Relaxed structures: MoSSe

Biaxial strain was applied to a sheet of MoSSe in its plane. Positive strain is tensile. Only the atoms relaxed in the strained cells.

A sheet of MoSSe, +0.5% biaxial strain in its plane, relaxed in PBE (GPAW):
3
Lattice="1.6329 2.8283 0 -3.2659 0 0 0 0 16.2462" pbc="T T F"
Se 0 0.944 6.513
Mo -1.633 1.887 8.212
S 0 0.944 9.736

A sheet of MoSSe, +1% biaxial strain in its plane, relaxed in PBE (GPAW):
3
Lattice="1.6411 2.8424 0 -3.2821 0 0 0 0 16.2462" pbc="T T F"
Se 0 0.948 6.519
Mo -1.641 1.896 8.212
S 0 0.948 9.73

A sheet of MoSSe, +2% biaxial strain in its plane, relaxed in PBE (GPAW):
3
Lattice="1.6573 2.8706 0 -3.3146 0 0 0 0 16.2462" pbc="T T F"
Se 0 0.958 6.529
Mo -1.657 1.915 8.212
S 0 0.958 9.72
